Relaxed structures: GeBiTe3

In GeBiTe3, one Ge atom in 6 was replaced by Al, P or Ga. All runs used one cell of 30 atoms, in which the atoms and the lattice relaxed.

GeBiTe3 (P-1), relaxed in PBEsol (our DFT code):
{"group": "P-1", "cell": {"a": 4.194, "b": 6.078, "c": 12.018, "alpha": 91.21, "beta": 99.9, "gamma": 90.46}, "sites": [["Bi", "2i", 0.1024, 0.251, 0.2045], ["Ge", "2i", 0.2959, 0.2745, 0.5938], ["Te", "2i", 0.1229, 0.7437, 0.238], ["Te", "2i", 0.2964, 0.7475, 0.5882], ["Te", "2i", 0.491, 0.7477, 0.9858]]}

GeBiTe3 (P-1), relaxed in HSE06 (our DFT code):
{"group": "P-1", "cell": {"a": 4.275, "b": 6.097, "c": 12.176, "alpha": 89.85, "beta": 80.02, "gamma": 89.79}, "sites": [["Bi", "2i", 0.1108, 0.7551, 0.7895], ["Ge", "2i", 0.3063, 0.7258, 0.4001], ["Te", "2i", 0.1175, 0.2523, 0.7615], ["Te", "2i", 0.2962, 0.262, 0.4092], ["Te", "2i", 0.4853, 0.2477, 0.0223]]}

GeBiTe3 (P-1), relaxed in LDA (CP2K):
{"group": "P-1", "cell": {"a": 4.191, "b": 6.075, "c": 11.948, "alpha": 90.87, "beta": 99.94, "gamma": 90.56}, "sites": [["Bi", "2i", 0.1022, 0.2508, 0.2049], ["Ge", "2i", 0.296, 0.2763, 0.595], ["Te", "2i", 0.1227, 0.7435, 0.2372], ["Te", "2i", 0.2963, 0.7472, 0.5876], ["Te", "2i", 0.4908, 0.7481, 0.9851]]}

Al substituting for Ge in GeBiTe3 (P-1), 1 in 6, relaxed in PBEsol (our DFT code):
30
Lattice="0.2134 4.1994 -6.0628 -0.221 8.4586 6.1056 11.99 -2.1349 -5.7583" pbc="T T T"
Te 7.218 4.189 -7.494
Bi 9.622 2.073 -7.315
Bi 9.63 6.309 -7.295
Te 11.877 -0.027 -7.235
Te 11.865 4.189 -7.236
Te 5.037 2.097 -4.535
Te 0.319 6.302 -4.494
Te 5.109 6.403 -4.527
Bi 2.531 4.195 -4.435
Ge 7.161 0.01 -4.263
Te 9.18 2.1 -4.315
Ge 7.151 4.178 -4.289
Te 9.008 6.466 -4.317
Te 9.006 10.387 -4.315
Al 7.04 8.426 -4.184
Te 2.889 -0.007 -1.451
Te 2.853 4.197 -1.452
Te 7 4.212 -1.417
Te 2.855 8.413 -1.411
Te 6.978 8.409 -1.431
Ge 4.856 2.116 -1.344
Ge 4.833 6.303 -1.327
Ge 4.834 10.544 -1.284
Te 11.675 4.206 -1.173
Bi 9.414 6.317 -1.234
Te 4.899 6.238 1.543
Te 0.11 6.35 1.584
Te 0.112 10.553 1.598
Bi 2.351 4.228 1.651
Bi 2.321 8.47 1.664

Al substituting for Ge in GeBiTe3 (P-1), 1 in 6, relaxed in r2SCAN (our DFT code):
30
Lattice="0.2331 4.262 -6.1847 -0.2426 8.6124 6.2475 12.2777 -2.1816 -5.9133" pbc="T T T"
Te 7.473 4.244 -7.824
Bi 9.85 2.101 -7.428
Bi 9.813 6.402 -7.413
Te 12.095 -0.062 -7.253
Te 12.071 4.25 -7.291
Te 12.111 8.526 -7.328
Te 5.118 2.126 -4.76
Te 5.236 6.549 -4.752
Te 9.338 2.128 -4.492
Ge 7.333 4.248 -4.457
Te 0.382 6.401 -4.456
Te 9.147 6.584 -4.496
Te 9.141 10.52 -4.492
Ge 7.35 0.02 -4.411
Bi 2.578 4.246 -4.444
Al 7.174 8.557 -4.239
Te 7.223 4.268 -1.678
Te 7.186 8.548 -1.554
Te 3.027 0.015 -1.509
Te 2.995 4.259 -1.521
Te 3.006 8.543 -1.461
Ge 4.977 2.185 -1.389
Ge 4.959 6.399 -1.362
Ge 4.918 10.732 -1.3
Bi 9.584 6.412 -1.219
Te 4.997 6.292 1.453
Bi 2.443 4.312 1.779
Te 0.175 6.469 1.777
Bi 2.377 8.65 1.808
Te 0.177 10.727 1.769

Al substituting for Ge in GeBiTe3 (P-1), 1 in 6, relaxed in HSE06 (our DFT code):
30
Lattice="0.2106 4.2731 -6.1376 -0.211 8.5932 6.1716 12.137 -2.159 -5.8094" pbc="T T T"
Te 7.377 4.273 -7.719
Bi 9.734 2.127 -7.343
Bi 9.697 6.43 -7.329
Te 11.945 4.276 -7.151
Te 11.981 8.557 -7.184
Te 11.961 -0.041 -7.128
Te 5.054 2.135 -4.691
Te 5.165 6.561 -4.7
Te 9.053 6.601 -4.453
Te 9.054 10.523 -4.453
Ge 7.253 0.03 -4.364
Te 9.24 2.135 -4.441
Bi 2.549 4.254 -4.397
Ge 7.258 4.262 -4.426
Te 0.362 6.398 -4.392
Al 7.092 8.57 -4.234
Te 7.157 4.28 -1.625
Te 2.975 0.021 -1.479
Te 2.947 4.27 -1.5
Te 7.124 8.564 -1.544
Ge 4.921 2.178 -1.399
Ge 4.912 6.398 -1.382
Te 2.966 8.55 -1.45
Ge 4.882 10.712 -1.321
Bi 9.5 6.412 -1.19
Te 4.944 6.292 1.448
Bi 2.418 4.298 1.765
Te 0.18 6.464 1.765
Bi 2.373 8.63 1.787
Te 0.186 10.721 1.762

Al substituting for Ge in GeBiTe3 (P-1), 1 in 6, relaxed in LDA (CP2K):
30
Lattice="0.2194 4.1939 -6.0763 -0.2315 8.4386 6.1129 11.9309 -2.132 -5.7851" pbc="T T T"
Te 7.186 4.18 -7.57
Bi 9.579 2.079 -7.319
Bi 9.572 6.299 -7.309
Te 11.809 -0.027 -7.235
Te 11.801 4.188 -7.24
Te 5.023 2.091 -4.596
Te 5.097 6.401 -4.586
Te 0.321 6.286 -4.477
Bi 2.518 4.186 -4.419
Te 8.976 6.455 -4.353
Ge 7.137 0.007 -4.292
Te 9.143 2.097 -4.348
Ge 7.122 4.166 -4.33
Te 8.973 10.361 -4.349
Al 7.013 8.408 -4.177
Te 2.864 -0.005 -1.461
Te 2.832 4.185 -1.464
Te 6.961 4.198 -1.515
Te 6.938 8.393 -1.467
Ge 4.824 2.115 -1.357
Te 2.831 8.392 -1.425
Ge 4.799 6.288 -1.341
Ge 4.789 10.524 -1.299
Te 11.603 4.197 -1.169
Bi 9.351 6.299 -1.233
Te 4.883 6.214 1.496
Te 0.105 6.338 1.614
Te 0.103 10.527 1.623
Bi 2.332 4.215 1.679
Bi 2.298 8.452 1.69

P substituting for Ge in GeBiTe3 (P-1), 1 in 6, relaxed in PBEsol (our DFT code):
30
Lattice="0.1979 4.2097 -6.0601 -0.218 8.4814 6.1038 11.9572 -2.1532 -5.7348" pbc="T T T"
Te 7.165 4.184 -7.431
Te 11.843 -0.046 -7.254
Bi 9.634 2.072 -7.266
Bi 9.558 6.318 -7.279
Te 11.823 4.206 -7.244
Bi 2.585 4.231 -4.467
Te 0.313 6.306 -4.53
Te 5.008 2.106 -4.41
Te 5.047 6.386 -4.382
Te 9.139 2.108 -4.255
Ge 7.118 -0.022 -4.157
Te 9.014 6.451 -4.225
Te 9.015 10.438 -4.214
Ge 7.101 4.207 -4.141
P 7.161 8.425 -4.095
Te 2.822 -0.019 -1.475
Ge 4.809 2.089 -1.503
Te 2.825 4.199 -1.458
Ge 4.771 6.316 -1.5
Te 6.953 8.427 -1.497
Ge 4.757 10.582 -1.495
Te 2.801 8.441 -1.448
Te 6.944 4.218 -1.313
Te 11.621 4.199 -1.173
Bi 9.39 6.292 -1.18
Bi 2.352 4.243 1.601
Te 0.106 6.376 1.552
Bi 2.378 8.459 1.617
Te 0.159 10.579 1.57
Te 4.843 6.299 1.687

P substituting for Ge in GeBiTe3 (P-1), 1 in 6, relaxed in r2SCAN (our DFT code):
30
Lattice="0.0969 4.3125 -6.1678 -0.1219 8.7095 6.2264 12.2044 -2.2207 -5.6397" pbc="T T T"
Te 7.31 4.292 -7.548
Bi 9.624 6.476 -7.256
Te 11.953 -0.074 -7.183
Bi 9.771 2.131 -7.211
Te 11.944 4.304 -7.163
Te 0.32 6.478 -4.67
Bi 2.548 4.384 -4.578
Te 9.21 2.165 -4.269
Te 5.047 2.148 -4.17
Te 4.951 6.467 -4.208
Te 9.228 6.588 -4.23
Te 9.214 10.672 -4.207
Ge 7.17 0.129 -4.119
Ge 7.196 4.309 -4.102
P 7.637 8.636 -4.046
Te 7.257 8.637 -1.528
Ge 4.863 2.132 -1.383
Ge 4.808 6.479 -1.438
Ge 4.804 10.835 -1.408
Te 2.948 -0.023 -1.341
Te 2.943 4.299 -1.334
Te 7.21 4.303 -1.329
Te 2.926 8.644 -1.309
Te 11.85 4.287 -0.966
Bi 9.613 6.397 -1.012
Te 0.245 6.524 1.526
Te 0.248 10.843 1.545
Bi 2.535 4.379 1.601
Bi 2.488 8.659 1.634
Te 4.832 6.515 1.988

P substituting for Ge in GeBiTe3 (P-1), 1 in 6, relaxed in HSE06 (our DFT code) (doubtful: this method may have relaxed the cell to another structure than the given one):
30
Lattice="0.1402 4.3103 -6.1193 -0.1489 8.677 6.1588 12.145 -2.1908 -5.6611" pbc="T T T"
Te 7.308 4.298 -7.541
Bi 9.736 2.155 -7.201
Bi 9.6 6.498 -7.247
Te 11.905 -0.057 -7.147
Te 11.903 4.312 -7.136
Bi 2.586 4.386 -4.555
Te 0.362 6.472 -4.642
Te 9.188 2.166 -4.277
Ge 7.152 0.132 -4.161
Te 5.037 2.154 -4.204
Te 4.954 6.465 -4.234
Te 9.18 6.605 -4.245
Te 9.184 10.635 -4.228
Ge 7.169 4.304 -4.146
P 7.602 8.631 -4.091
Te 7.213 8.626 -1.577
Te 2.923 -0.013 -1.37
Ge 4.833 2.137 -1.397
Te 2.915 4.301 -1.367
Te 7.168 4.305 -1.371
Ge 4.785 6.473 -1.442
Ge 4.798 10.812 -1.422
Te 2.901 8.631 -1.349
Bi 9.548 6.4 -1.064
Te 11.774 4.291 -0.992
Te 0.245 6.51 1.494
Te 0.257 10.818 1.511
Bi 2.537 4.37 1.574
Bi 2.479 8.634 1.597
Te 4.803 6.497 1.906

P substituting for Ge in GeBiTe3 (P-1), 1 in 6, relaxed in LDA (CP2K):
30
Lattice="0.1946 4.1981 -6.055 -0.2127 8.4687 6.1061 11.8865 -2.1507 -5.728" pbc="T T T"
Te 7.116 4.174 -7.431
Bi 9.57 2.071 -7.257
Bi 9.498 6.304 -7.263
Te 11.762 -0.047 -7.233
Te 11.745 4.194 -7.224
Bi 2.566 4.209 -4.452
Te 0.316 6.29 -4.516
Te 4.985 2.098 -4.417
Te 5.02 6.368 -4.381
Te 9.094 2.101 -4.246
Te 8.988 6.42 -4.216
Te 8.992 10.43 -4.2
Ge 7.098 -0.024 -4.15
Ge 7.081 4.199 -4.133
P 7.114 8.406 -4.081
Te 2.802 -0.017 -1.479
Ge 4.771 2.088 -1.52
Te 2.801 4.192 -1.459
Ge 4.735 6.305 -1.506
Te 6.905 8.414 -1.475
Ge 4.722 10.562 -1.496
Te 2.781 8.425 -1.445
Te 6.901 4.206 -1.323
Te 11.545 4.198 -1.158
Bi 9.329 6.288 -1.169
Bi 2.34 4.234 1.614
Te 0.112 6.361 1.563
Bi 2.359 8.445 1.633
Te 0.157 10.557 1.582
Te 4.821 6.292 1.685

Ga substituting for Ge in GeBiTe3 (P-1), 1 in 6, relaxed in HSE06 (our DFT code) (doubtful: the cells may differ in a second way, such as a distortion that only some of them made, so their differences needn't come from the stated change):
30
Lattice="0.1905 4.3317 -6.1671 -0.2967 8.6405 6.1502 12.2349 -2.2533 -5.8385" pbc="T T T"
Te 7.374 4.329 -7.793
Bi 9.765 2.075 -7.431
Bi 9.744 6.441 -7.416
Te 11.975 -0.058 -7.189
Te 11.994 4.262 -7.222
Te 11.974 8.613 -7.182
Te 5.258 6.7 -4.792
Te 5.066 2.182 -4.73
Te 9.256 2.058 -4.513
Ge 7.362 4.176 -4.496
Te 9.388 6.301 -4.462
Te 8.711 10.422 -4.531
Ge 7.118 0.07 -4.406
Bi 2.393 4.304 -4.424
Te 0.279 6.483 -4.401
Ga 7.442 8.1 -4.126
Te 7.213 4.246 -1.73
Te 2.944 4.314 -1.562
Te 2.883 8.672 -1.553
Te 3.043 0.044 -1.472
Te 7.13 8.549 -1.521
Ge 4.991 2.226 -1.448
Ge 4.756 6.558 -1.414
Ge 4.805 10.855 -1.39
Bi 9.459 6.333 -1.147
Te 4.633 6.547 1.409
Bi 2.367 4.377 1.694
Te 0.173 6.479 1.738
Bi 2.419 8.619 1.747
Te 0.013 10.84 1.75

Ga substituting for Ge in GeBiTe3 (P-1), 1 in 6, relaxed in LDA (CP2K) (doubtful: the cells may differ in a second way, such as a distortion that only some of them made, so their differences needn't come from the stated change):
30
Lattice="0.184 4.2475 -6.1257 -0.2812 8.4039 6.0604 11.9377 -2.1697 -5.7678" pbc="T T T"
Te 7.12 4.231 -7.628
Bi 9.504 6.343 -7.38
Te 11.789 0.008 -7.26
Bi 9.557 2.104 -7.342
Te 11.748 4.23 -7.292
Te 5.08 6.453 -4.684
Te 4.986 2.141 -4.644
Bi 2.465 4.189 -4.469
Te 0.23 6.281 -4.549
Te 9.103 2.042 -4.373
Ge 7.133 4.115 -4.374
Te 9.143 6.275 -4.367
Te 8.752 10.293 -4.424
Ge 7.041 -0.053 -4.299
Ga 7.164 8.106 -4.074
Te 6.929 4.214 -1.607
Te 2.861 0.044 -1.466
Te 2.791 4.216 -1.521
Te 2.714 8.446 -1.534
Ge 4.829 2.155 -1.399
Ge 4.687 6.362 -1.376
Te 6.851 8.393 -1.425
Ge 4.685 10.573 -1.4
Te 11.563 4.201 -1.179
Bi 9.295 6.262 -1.223
Te 4.677 6.279 1.437
Te 0.032 10.501 1.535
Bi 2.283 4.165 1.626
Te 0.084 6.297 1.559
Bi 2.324 8.36 1.622
